Relaxed structures: Ta5Cu

In Ta5Cu, a fraction x of the Cu atoms was replaced by Pd. Every composition used one cell of 12 atoms with 2 of these sites, and the atoms and the lattice relaxed.

Ta5Cu (P-1), relaxed in r2SCAN:
{"group": "P-1", "cell": {"a": 3.404, "b": 5.394, "c": 6.186, "alpha": 73.03, "beta": 89.97, "gamma": 71.61}, "sites": [["Cu", "1b", 0, 0, 0.5], ["Ta", "1a", 0, 0, 0], ["Ta", "2i", 0.3364, 0.3273, 0.1725], ["Ta", "2i", 0.3386, 0.3227, 0.6665]]}

Ta5Cu (P-1), relaxed in PBEsol:
{"group": "P-1", "cell": {"a": 3.384, "b": 5.357, "c": 6.144, "alpha": 106.84, "beta": 90.02, "gamma": 108.39}, "sites": [["Cu", "1b", 0, 0, 0.5], ["Ta", "1a", 0, 0, 0], ["Ta", "2i", 0.3363, 0.6724, 0.1726], ["Ta", "2i", 0.3387, 0.6776, 0.6662]]}

Ta5Cu (P-1), relaxed in r2SCAN+SOC:
{"group": "P-1", "cell": {"a": 3.394, "b": 5.4, "c": 6.192, "alpha": 72.96, "beta": 89.99, "gamma": 71.72}, "sites": [["Cu", "1b", 0, 0, 0.5], ["Ta", "1a", 0, 0, 0], ["Ta", "2i", 0.3361, 0.3281, 0.1725], ["Ta", "2i", 0.339, 0.3221, 0.6665]]}

Ta5Cu (P-1), relaxed in HSE06:
{"group": "P-1", "cell": {"a": 3.39, "b": 5.436, "c": 6.201, "alpha": 72.9, "beta": 89.96, "gamma": 71.84}, "sites": [["Cu", "1b", 0, 0, 0.5], ["Ta", "1a", 0, 0, 0], ["Ta", "2i", 0.3355, 0.3289, 0.171], ["Ta", "2i", 0.339, 0.3222, 0.6683]]}

Ta5Cu (P-1), relaxed in HSE12s:
{"group": "P-1", "cell": {"a": 3.383, "b": 5.446, "c": 6.208, "alpha": 107.05, "beta": 90.04, "gamma": 108.09}, "sites": [["Cu", "1b", 0, 0, 0.5], ["Ta", "1a", 0, 0, 0], ["Ta", "2i", 0.3353, 0.6708, 0.1709], ["Ta", "2i", 0.339, 0.6781, 0.6684]]}

Ta10CuPd (P-1), relaxed in PBEsol:
{"group": "P-1", "cell": {"a": 5.379, "b": 6.71, "c": 6.937, "alpha": 104.01, "beta": 110.93, "gamma": 108.12}, "sites": [["Cu", "1h", 0.5, 0.5, 0.5], ["Pd", "1f", 0.5, 0, 0.5], ["Ta", "2i", 0.0001, 0.2494, 0], ["Ta", "2i", 0.0014, 0.0864, 0.3323], ["Ta", "2i", 0.0031, 0.5804, 0.3307], ["Ta", "2i", 0.4976, 0.1693, 0.1679], ["Ta", "2i", 0.4988, 0.6639, 0.1687]]}

Ta10CuPd (P-1), relaxed in r2SCAN+SOC:
{"group": "P-1", "cell": {"a": 5.429, "b": 6.711, "c": 6.984, "alpha": 103.88, "beta": 111.05, "gamma": 107.92}, "sites": [["Cu", "1h", 0.5, 0.5, 0.5], ["Pd", "1f", 0.5, 0, 0.5], ["Ta", "2i", 0.0001, 0.2494, 0], ["Ta", "2i", 0.0018, 0.0866, 0.3321], ["Ta", "2i", 0.004, 0.5806, 0.3306], ["Ta", "2i", 0.4984, 0.1698, 0.168], ["Ta", "2i", 0.4995, 0.6638, 0.1689]]}

Ta10CuPd (P-1), relaxed in HSE06:
{"group": "P-1", "cell": {"a": 5.455, "b": 6.687, "c": 7.0, "alpha": 103.78, "beta": 111.24, "gamma": 107.66}, "sites": [["Cu", "1h", 0.5, 0.5, 0.5], ["Pd", "1f", 0.5, 0, 0.5], ["Ta", "2i", 0.0005, 0.7511, 0.0006], ["Ta", "2i", 0.0009, 0.0867, 0.331], ["Ta", "2i", 0.0039, 0.5796, 0.3295], ["Ta", "2i", 0.499, 0.1703, 0.1672], ["Ta", "2i", 0.4998, 0.663, 0.1684]]}

Ta10CuPd (P-1), relaxed in HSE12s:
{"group": "P-1", "cell": {"a": 5.458, "b": 6.683, "c": 7.004, "alpha": 103.76, "beta": 111.31, "gamma": 107.64}, "sites": [["Cu", "1h", 0.5, 0.5, 0.5], ["Pd", "1f", 0.5, 0, 0.5], ["Ta", "2i", 0.0006, 0.7512, 0.0007], ["Ta", "2i", 0.0014, 0.0867, 0.331], ["Ta", "2i", 0.0044, 0.5798, 0.3297], ["Ta", "2i", 0.4991, 0.1704, 0.1674], ["Ta", "2i", 0.4999, 0.6631, 0.1686]]}

Ta5Pd (P-1), relaxed in r2SCAN:
{"group": "P-1", "cell": {"a": 3.349, "b": 5.432, "c": 6.399, "alpha": 72.2, "beta": 89.99, "gamma": 72.05}, "sites": [["Pd", "1b", 0, 0, 0.5], ["Ta", "1a", 0, 0, 0], ["Ta", "2i", 0.3329, 0.3342, 0.6694], ["Ta", "2i", 0.3343, 0.3318, 0.1655]]}

Ta5Pd (P-1), relaxed in PBEsol:
{"group": "P-1", "cell": {"a": 3.336, "b": 5.386, "c": 6.354, "alpha": 72.37, "beta": 89.98, "gamma": 71.98}, "sites": [["Pd", "1b", 0, 0, 0.5], ["Ta", "1a", 0, 0, 0], ["Ta", "2i", 0.3328, 0.3344, 0.6694], ["Ta", "2i", 0.3341, 0.3314, 0.1655]]}

Ta5Pd (P-1), relaxed in r2SCAN+SOC:
{"group": "P-1", "cell": {"a": 3.346, "b": 5.432, "c": 6.398, "alpha": 107.78, "beta": 90.02, "gamma": 107.92}, "sites": [["Pd", "1b", 0, 0, 0.5], ["Ta", "1a", 0, 0, 0], ["Ta", "2i", 0.3331, 0.6664, 0.6693], ["Ta", "2i", 0.3339, 0.6682, 0.1657]]}

Ta5Pd (P-1), relaxed in HSE06:
{"group": "P-1", "cell": {"a": 3.342, "b": 5.456, "c": 6.397, "alpha": 72.0, "beta": 89.96, "gamma": 72.17}, "sites": [["Pd", "1b", 0, 0, 0.5], ["Ta", "1a", 0, 0, 0], ["Ta", "2i", 0.3335, 0.3333, 0.6701], ["Ta", "2i", 0.3337, 0.333, 0.1652]]}

Ta5Pd (P-1), relaxed in HSE12s:
{"group": "P-1", "cell": {"a": 3.34, "b": 5.458, "c": 6.391, "alpha": 107.93, "beta": 90.03, "gamma": 107.81}, "sites": [["Pd", "1b", 0, 0, 0.5], ["Ta", "1a", 0, 0, 0], ["Ta", "2i", 0.3333, 0.667, 0.1655], ["Ta", "2i", 0.3336, 0.6675, 0.67]]}
